Relaxed structures: VSeTe

A uniaxial stress strained a sheet of VSeTe in its plane, at right angles to a shortest lattice vector. Positive strain is tensile. The atoms and the rest of the lattice relaxed, so that the only stress is the imposed one.

A sheet of VSeTe, spin-polarized, relaxed in PBEsol (Quantum ESPRESSO):
3
Lattice="2.9514 -1.704 0 0 3.408 0 0 0 16.334" pbc="T T F"
Te 0.984 1.704 6.504
V 1.968 0 8.345
Se 0.984 1.704 9.825

A sheet of VSeTe, +0.75% uniaxial strain in its plane, at right angles to a shortest lattice vector, spin-polarized, relaxed in PBEsol (Quantum ESPRESSO):
3
Lattice="2.9735 -1.6999 0 0 3.3998 0 0 0 16.334" pbc="T T F"
Te 0.99 1.7 6.507
V 1.986 0 8.345
Se 0.989 1.7 9.823

A sheet of VSeTe, +1.5% uniaxial strain in its plane, at right angles to a shortest lattice vector, spin-polarized, relaxed in PBEsol (Quantum ESPRESSO):
3
Lattice="2.9956 -1.6961 0 0 3.3922 0 0 0 16.334" pbc="T T F"
Te 0.996 1.696 6.51
V 2.004 0 8.346
Se 0.994 1.696 9.82

A sheet of VSeTe, +3% uniaxial strain in its plane, at right angles to a shortest lattice vector, spin-polarized, relaxed in PBEsol (Quantum ESPRESSO):
3
Lattice="3.0399 -1.6883 0 0 3.3767 0 0 0 16.334" pbc="T T F"
Te 1.008 1.688 6.515
V 2.041 0 8.346
Se 1.004 1.688 9.814

A sheet of VSeTe, +3% uniaxial strain in its plane, at right angles to a shortest lattice vector, other dimensions held, spin-polarized, relaxed in PBEsol (Quantum ESPRESSO):
3
Lattice="3.0399 -1.704 0 0 3.4079 0 0 0 16.334" pbc="T T F"
Te 1.01 1.704 6.52
V 2.037 0 8.346
Se 1.007 1.704 9.809
